V4Hf2C5 (R-3m)

This crystal was derived from Al4Zr2C5 (R-3m) by replacing Zr by Hf, then replacing Al by V.

How was it computed?
PBEsol: plane-wave DFT, gave the structure
PET-OMat-S: machine-learned potential, relaxed for itself

Computing times, on virtual CPUs of a shared Intel Xeon (Granite Rapids) server
Method | k-points | One run
PBEsol | 12×12×12 | 2.6 min on 2 CPUs
PET-OMat-S | n/a | under 1 s on 1 CPU
One run is the wall time to compute the 11-atom cell from scratch, at fixed geometry with those k-points, plus any analysis of its bands, orbitals and charges, which differs between methods.

The density of states is a broadened average over interpolated bands, and can be 20% or more from the value at the Fermi level itself. The formation energy's elemental references include diamond-cubic C.

Where are the atoms?
The crystal is trigonal, R-3m (No. 166, hexagonal axes), with a = 3.298 Å, c = 39.264 Å. Its sites are C 6c (0, 0, 0.2373), 6c (0, 0, 0.3605), 3b (0, 0, 1/2); V 6c (0, 0, 0.3093), 6c (0, 0, 0.4098); Hf 6c (0, 0, 0.1347).

What does the calculation predict?
Formation energy (eV/atom): PBEsol gives −0.585, PET-OMat-S gives −0.569
Volume per atom (Å³): PBEsol gives 11.20, PET-OMat-S gives 11.59
Bulk modulus (GPa): PET-OMat-S gives 233
Density of states within 0.4 eV of E_F (states/eV per atom): PBEsol gives 0.50

It has no band gap in PBEsol, and the states at the Fermi level are mainly V d.

What is known of its stability?
At 0 K, PET-OMat-S finds no imaginary vibration at the zone centre.